Relaxed structures: TaNbW4Mo2

The amount of Zr in TaNbW4Mo2 was varied, by putting it in place of one W atom (site 1 of 3) in cells of 32, 16 and 8 atoms. In each cell the atoms and the lattice relaxed.

TaNbW4Mo2 (P-4m2), relaxed in rev-vdW-DF2 (Quantum ESPRESSO):
{"group": "P-4m2", "cell": {"a": 4.511, "c": 6.383}, "sites": [["Mo", "2g", 0, 0.5, 0.7496], ["Nb", "1c", 0.5, 0.5, 0.5], ["Ta", "1a", 0, 0, 0], ["W", "1b", 0.5, 0.5, 0], ["W", "1d", 0, 0, 0.5], ["W", "2g", 0, 0.5, 0.2504]]}

TaNbW4Mo2 (P-4m2), relaxed in SCAN (VASP):
{"group": "P-4m2", "cell": {"a": 4.487, "c": 6.345}, "sites": [["Mo", "2g", 0, 0.5, 0.7504], ["Nb", "1c", 0.5, 0.5, 0.5], ["Ta", "1a", 0, 0, 0], ["W", "1b", 0.5, 0.5, 0], ["W", "1d", 0, 0, 0.5], ["W", "2g", 0, 0.5, 0.2496]]}

TaNbW4Mo2 (P-4m2), relaxed in HISS (our DFT code):
{"group": "P-4m2", "cell": {"a": 4.492, "c": 6.353}, "sites": [["Mo", "2g", 0, 0.5, 0.7494], ["Nb", "1c", 0.5, 0.5, 0.5], ["Ta", "1a", 0, 0, 0], ["W", "1b", 0.5, 0.5, 0], ["W", "1d", 0, 0, 0.5], ["W", "2g", 0, 0.5, 0.2507]]}

TaNbW4Mo2 (P-4m2), relaxed in HSE06 (our DFT code):
{"group": "P-4m2", "cell": {"a": 4.5, "c": 6.364}, "sites": [["Mo", "2g", 0, 0.5, 0.7494], ["Nb", "1c", 0.5, 0.5, 0.5], ["Ta", "1a", 0, 0, 0], ["W", "1b", 0.5, 0.5, 0], ["W", "1d", 0, 0, 0.5], ["W", "2g", 0, 0.5, 0.2507]]}

Zr substituting for W (site 1 of 3) in TaNbW4Mo2 (P-4m2), 6.25% Zr, relaxed in r2SCAN (our DFT code):
{"group": "I-4m2", "cell": {"a": 9.055, "c": 12.803}, "sites": [["Mo", "8i", 0, 0.2488, 0.3754], ["Mo", "8i", 0, 0.2541, 0.8729], ["Nb", "2c", 0, 0.5, 0.25], ["Nb", "2d", 0, 0.5, 0.75], ["Nb", "4e", 0, 0, 0.2506], ["Ta", "8g", 0.2495, 0.2495, 0.5], ["W", "2b", 0, 0, 0.5], ["W", "4f", 0, 0.5, 0], ["W", "8h", 0.25, 0.25, 0.25], ["W", "8i", 0, 0.2491, 0.6247], ["W", "8i", 0, 0.255, 0.1276], ["Zr", "2a", 0, 0, 0]]}

Zr substituting for W (site 1 of 3) in TaNbW4Mo2 (P-4m2), 6.25% Zr, relaxed in PBEsol (our DFT code):
{"group": "I-4m2", "cell": {"a": 9.002, "c": 12.728}, "sites": [["Mo", "8i", 0, 0.2488, 0.3754], ["Mo", "8i", 0, 0.2537, 0.873], ["Nb", "2c", 0, 0.5, 0.25], ["Nb", "2d", 0, 0.5, 0.75], ["Nb", "4e", 0, 0, 0.2507], ["Ta", "8g", 0.2494, 0.2494, 0.5], ["W", "2b", 0, 0, 0.5], ["W", "4f", 0, 0.5, 0], ["W", "8h", 0.25, 0.25, 0.25], ["W", "8i", 0, 0.2492, 0.6248], ["W", "8i", 0, 0.2545, 0.1274], ["Zr", "2a", 0, 0, 0]]}

Zr substituting for W (site 1 of 3) in TaNbW4Mo2 (P-4m2), 6.25% Zr, relaxed in HISS (our DFT code):
{"group": "I-4m2", "cell": {"a": 9.016, "c": 12.741}, "sites": [["Mo", "8i", 0, 0.2487, 0.3753], ["Mo", "8i", 0, 0.2545, 0.8725], ["Nb", "2c", 0, 0.5, 0.25], ["Nb", "2d", 0, 0.5, 0.75], ["Nb", "4e", 0, 0, 0.2504], ["Ta", "8g", 0.2497, 0.2497, 0.5], ["W", "2b", 0, 0, 0.5], ["W", "4f", 0, 0.5, 0], ["W", "8h", 0.25, 0.25, 0.25], ["W", "8i", 0, 0.249, 0.6249], ["W", "8i", 0, 0.2554, 0.128], ["Zr", "2a", 0, 0, 0]]}

Zr substituting for W (site 1 of 3) in TaNbW4Mo2 (P-4m2), 6.25% Zr, relaxed in HSE06 (our DFT code):
{"group": "I-4m2", "cell": {"a": 9.03, "c": 12.765}, "sites": [["Mo", "8i", 0, 0.2487, 0.3753], ["Mo", "8i", 0, 0.2542, 0.8727], ["Nb", "2c", 0, 0.5, 0.25], ["Nb", "2d", 0, 0.5, 0.75], ["Nb", "4e", 0, 0, 0.2505], ["Ta", "8g", 0.2496, 0.2496, 0.5], ["W", "2b", 0, 0, 0.5], ["W", "4f", 0, 0.5, 0], ["W", "8h", 0.25, 0.25, 0.25], ["W", "8i", 0, 0.249, 0.6249], ["W", "8i", 0, 0.255, 0.1278], ["Zr", "2a", 0, 0, 0]]}

Zr substituting for W (site 1 of 3) in TaNbW4Mo2 (P-4m2), 12.5% Zr, relaxed in r2SCAN (our DFT code):
{"group": "I-42m", "cell": {"a": 6.426, "c": 12.833}, "sites": [["Mo", "8i", 0.247, 0.247, 0.6266], ["Nb", "4e", 0, 0, 0.251], ["Ta", "4c", 0, 0.5, 0], ["W", "2b", 0, 0, 0.5], ["W", "4d", 0, 0.5, 0.25], ["W", "8i", 0.2455, 0.2455, 0.3729], ["Zr", "2a", 0, 0, 0]]}

Zr substituting for W (site 1 of 3) in TaNbW4Mo2 (P-4m2), 12.5% Zr, relaxed in PBEsol (our DFT code):
{"group": "I-42m", "cell": {"a": 6.382, "c": 12.767}, "sites": [["Mo", "8i", 0.2473, 0.2473, 0.6265], ["Nb", "4e", 0, 0, 0.251], ["Ta", "4c", 0, 0.5, 0], ["W", "2b", 0, 0, 0.5], ["W", "4d", 0, 0.5, 0.25], ["W", "8i", 0.246, 0.246, 0.373], ["Zr", "2a", 0, 0, 0]]}

Zr substituting for W (site 1 of 3) in TaNbW4Mo2 (P-4m2), 12.5% Zr, relaxed in HISS (our DFT code):
{"group": "I-42m", "cell": {"a": 6.397, "c": 12.777}, "sites": [["Mo", "8i", 0.2467, 0.2467, 0.6269], ["Nb", "4e", 0, 0, 0.2509], ["Ta", "4c", 0, 0.5, 0], ["W", "2b", 0, 0, 0.5], ["W", "4d", 0, 0.5, 0.25], ["W", "8i", 0.2451, 0.2451, 0.3726], ["Zr", "2a", 0, 0, 0]]}

Zr substituting for W (site 1 of 3) in TaNbW4Mo2 (P-4m2), 12.5% Zr, relaxed in HSE06 (our DFT code):
{"group": "I-42m", "cell": {"a": 6.409, "c": 12.791}, "sites": [["Mo", "8i", 0.2468, 0.2468, 0.6268], ["Nb", "4e", 0, 0, 0.2509], ["Ta", "4c", 0, 0.5, 0], ["W", "2b", 0, 0, 0.5], ["W", "4d", 0, 0.5, 0.25], ["W", "8i", 0.2454, 0.2454, 0.3727], ["Zr", "2a", 0, 0, 0]]}

Zr substituting for W (site 1 of 3) in TaNbW4Mo2 (P-4m2), 25% Zr, relaxed in r2SCAN (our DFT code):
8
Lattice="4.559 0 0 0 4.559 0 0 0 6.4897" pbc="T T T"
Ta 0 0 0
Zr 2.28 2.28 0
Mo 2.28 0 1.669
W 0 2.28 1.683
W 0 0 3.245
Nb 2.28 2.28 3.245
W 2.28 0 4.807
Mo 0 2.28 4.821

Zr substituting for W (site 1 of 3) in TaNbW4Mo2 (P-4m2), 25% Zr, relaxed in PBEsol (our DFT code):
8
Lattice="4.5321 0 0 0 4.5321 0 0 0 6.4342" pbc="T T T"
Ta 0 0 0
Zr 2.266 2.266 0
Mo 2.266 0 1.649
W 0 2.266 1.662
W 0 0 3.217
Nb 2.266 2.266 3.217
W 2.266 0 4.772
Mo 0 2.266 4.785

Zr substituting for W (site 1 of 3) in TaNbW4Mo2 (P-4m2), 25% Zr, relaxed in rev-vdW-DF2 (Quantum ESPRESSO):
8
Lattice="4.5585 0 0 0 4.5585 0 0 0 6.4732" pbc="T T T"
Ta 0 0 0
Zr 2.279 2.279 0
Mo 2.279 0 1.659
W 0 2.279 1.673
W 0 0 3.237
Nb 2.279 2.279 3.237
W 2.279 0 4.8
Mo 0 2.279 4.814

Zr substituting for W (site 1 of 3) in TaNbW4Mo2 (P-4m2), 25% Zr, relaxed in SCAN (VASP):
8
Lattice="4.5372 0 0 0 4.5372 0 0 0 6.4615" pbc="T T T"
Ta 0 0 0
Zr 2.269 2.269 0
Mo 2.269 0 1.657
W 0 2.269 1.677
W 0 0 3.231
Nb 2.269 2.269 3.231
W 2.269 0 4.785
Mo 0 2.269 4.804

Zr substituting for W (site 1 of 3) in TaNbW4Mo2 (P-4m2), 25% Zr, relaxed in HISS (our DFT code):
8
Lattice="4.5273 0 0 0 4.5273 0 0 0 6.5095" pbc="T T T"
Ta 0 0 0
Zr 2.264 2.264 0
Mo 2.264 0 1.687
W 0 2.264 1.698
W 0 0 3.255
Nb 2.264 2.264 3.255
W 2.264 0 4.811
Mo 0 2.264 4.823

Zr substituting for W (site 1 of 3) in TaNbW4Mo2 (P-4m2), 25% Zr, relaxed in HSE06 (our DFT code):
8
Lattice="4.5402 0 0 0 4.5402 0 0 0 6.4877" pbc="T T T"
Ta 0 0 0
Zr 2.27 2.27 0
Mo 2.27 0 1.673
W 0 2.27 1.686
W 0 0 3.244
Nb 2.27 2.27 3.244
W 2.27 0 4.801
Mo 0 2.27 4.814
